Relaxed structures: Zr3MoC4

One point defect at a time was put into Zr3MoC4: C vacancy (next to 6 Zr); Mo-on-Zr antisite (site 1 of 2); O interstitial. The perfect cell has 32 atoms. Its lattice was held, and the atoms relaxed.

A neutral C vacancy (next to 6 Zr) in Zr3MoC4 (R-3m), 32-atom cell, relaxed in r2SCAN (VASP):
{"group": "R3m", "cell": {"a": 6.532, "c": 31.94}, "sites": [["C", "3a", 0, 0, 0.125], ["C", "3a", 0, 0, 0.3733], ["C", "3a", 0, 0, 0.6288], ["C", "9b", 0.1672, 0.3343, 0.2097], ["C", "9b", 0.1682, 0.3364, 0.4571], ["C", "9b", 0.169, 0.3381, 0.9614], ["C", "9b", 0.1695, 0.3389, 0.7036], ["Mo", "3a", 0, 0, 0.0028], ["Mo", "9b", 0.0324, 0.5162, 0.9994], ["Zr", "3a", 0, 0, 0.2497], ["Zr", "3a", 0, 0, 0.5014], ["Zr", "3a", 0, 0, 0.7448], ["Zr", "9b", 0.0083, 0.5041, 0.2557], ["Zr", "9b", 0.1681, 0.3361, 0.0808], ["Zr", "9b", 0.1695, 0.339, 0.8315]]}

A neutral C vacancy (next to 6 Zr) in Zr3MoC4 (R-3m), 32-atom cell, relaxed in PBEsol (VASP):
{"group": "R3m", "cell": {"a": 6.477, "c": 31.69}, "sites": [["C", "3a", 0, 0, 0.1249], ["C", "3a", 0, 0, 0.3729], ["C", "3a", 0, 0, 0.6293], ["C", "9b", 0.1672, 0.3344, 0.2097], ["C", "9b", 0.168, 0.3361, 0.457], ["C", "9b", 0.1681, 0.3362, 0.7033], ["C", "9b", 0.1683, 0.3365, 0.9617], ["Mo", "3a", 0, 0, 0.0014], ["Mo", "9b", 0.0265, 0.5132, 0.9997], ["Zr", "3a", 0, 0, 0.2506], ["Zr", "3a", 0, 0, 0.5011], ["Zr", "3a", 0, 0, 0.7456], ["Zr", "9b", 0.008, 0.504, 0.2553], ["Zr", "9b", 0.1676, 0.3352, 0.0806], ["Zr", "9b", 0.1696, 0.3392, 0.8318]]}

A neutral Mo-on-Zr antisite (site 1 of 2) in Zr3MoC4 (R-3m), 32-atom cell, relaxed in r2SCAN (VASP):
{"group": "R3m", "cell": {"a": 6.532, "c": 31.94}, "sites": [["C", "3a", 0, 0, 0.1235], ["C", "3a", 0, 0, 0.37], ["C", "3a", 0, 0, 0.6263], ["C", "3a", 0, 0, 0.8758], ["C", "9b", 0.0004, 0.5002, 0.876], ["C", "9b", 0.0107, 0.5053, 0.63], ["C", "9b", 0.0123, 0.5062, 0.3729], ["C", "9b", 0.173, 0.3461, 0.4553], ["Mo", "3a", 0, 0, 0.754], ["Mo", "3a", 0, 0, 0.995], ["Mo", "9b", 0.187, 0.374, 0.3359], ["Zr", "3a", 0, 0, 0.2556], ["Zr", "3a", 0, 0, 0.4982], ["Zr", "9b", 0.0017, 0.5009, 0.7453], ["Zr", "9b", 0.0025, 0.5013, 0.2516], ["Zr", "9b", 0.1681, 0.3362, 0.8334]]}

A neutral Mo-on-Zr antisite (site 1 of 2) in Zr3MoC4 (R-3m), 32-atom cell, relaxed in PBEsol (VASP):
{"group": "R3m", "cell": {"a": 6.477, "c": 31.69}, "sites": [["C", "3a", 0, 0, 0.1234], ["C", "3a", 0, 0, 0.3692], ["C", "3a", 0, 0, 0.6265], ["C", "3a", 0, 0, 0.8759], ["C", "9b", 0.0003, 0.5002, 0.876], ["C", "9b", 0.0071, 0.5035, 0.6304], ["C", "9b", 0.0116, 0.5058, 0.3728], ["C", "9b", 0.1727, 0.3453, 0.4553], ["Mo", "3a", 0, 0, 0.7524], ["Mo", "3a", 0, 0, 0.9967], ["Mo", "9b", 0.1842, 0.3684, 0.3354], ["Zr", "3a", 0, 0, 0.2553], ["Zr", "3a", 0, 0, 0.4983], ["Zr", "9b", 0.0015, 0.5007, 0.7455], ["Zr", "9b", 0.0018, 0.5009, 0.252], ["Zr", "9b", 0.1677, 0.3354, 0.8333]]}

A neutral O interstitial in Zr3MoC4 (R-3m), 32-atom cell, relaxed in r2SCAN (VASP):
33
Lattice="6.5321 0 0 3.2661 -5.657 0 -3.2661 1.8857 -10.6466" pbc="T T T"
Mo 6.36 -3.672 -10.605
C -1.662 0.96 -9.535
C -0.041 -1.911 -9.435
C 3.273 -1.889 -9.43
C 1.635 0.991 -9.435
Zr -0.068 0.04 -8.299
Zr 1.637 -2.85 -8.119
Zr 3.287 0.007 -8.119
Zr 4.873 -2.813 -7.979
C 6.531 -3.77 -6.665
C 3.213 -3.654 -6.732
C 1.754 -1.012 -6.71
C 4.771 -0.955 -6.732
O 0.577 -0.333 -6.383
Zr 3.3 -1.905 -5.303
Zr -1.596 0.922 -5.332
Zr 4.973 -4.698 -5.228
Zr 6.556 -1.957 -5.228
C 1.64 -2.851 -3.928
C 4.92 -2.84 -3.923
C 0.01 -0.006 -3.85
C 3.29 0.005 -3.928
Zr 3.267 -3.783 -2.566
Zr 6.56 -3.787 -2.56
Zr 4.91 -0.937 -2.566
Zr 1.634 -0.943 -2.475
C 8.174 -4.719 -1.279
C 4.908 -4.687 -1.172
C 3.298 -1.904 -1.174
C 6.513 -1.906 -1.172
Mo 4.896 -2.826 -0.094
Mo 6.651 -5.526 0.001
Mo 8.111 -2.997 0.001

A neutral O interstitial in Zr3MoC4 (R-3m), 32-atom cell, relaxed in PBEsol (VASP):
33
Lattice="6.4774 0 0 3.2387 -5.6096 0 -3.2387 1.8699 -10.5634" pbc="T T T"
Mo 6.351 -3.667 -10.532
C -1.648 0.952 -9.478
C -0.028 -1.895 -9.381
C 1.627 0.972 -9.381
C 3.234 -1.867 -9.348
Zr -0.059 0.035 -8.241
Zr 1.621 -2.829 -8.05
Zr 3.261 0.011 -8.05
Zr 4.83 -2.789 -7.946
C 3.193 -3.628 -6.676
C 1.724 -0.995 -6.665
C 4.739 -0.951 -6.676
C 6.48 -3.741 -6.614
O 0.558 -0.322 -6.329
Zr 3.272 -1.889 -5.256
Zr -1.587 0.916 -5.279
Zr 4.927 -4.648 -5.188
Zr 6.489 -1.943 -5.188
C 1.629 -2.829 -3.896
C 4.872 -2.813 -3.884
C 3.265 0.004 -3.896
C 0.007 -0.004 -3.822
Zr 6.5 -3.752 -2.542
Zr 3.242 -3.746 -2.528
Zr 1.621 -0.936 -2.478
Zr 4.866 -0.934 -2.528
C 8.104 -4.679 -1.251
C 4.868 -4.662 -1.166
C 6.472 -1.885 -1.166
C 3.249 -1.876 -1.141
Mo 4.894 -2.825 -0.057
Mo 6.56 -5.485 -0.014
Mo 8.03 -2.939 -0.014
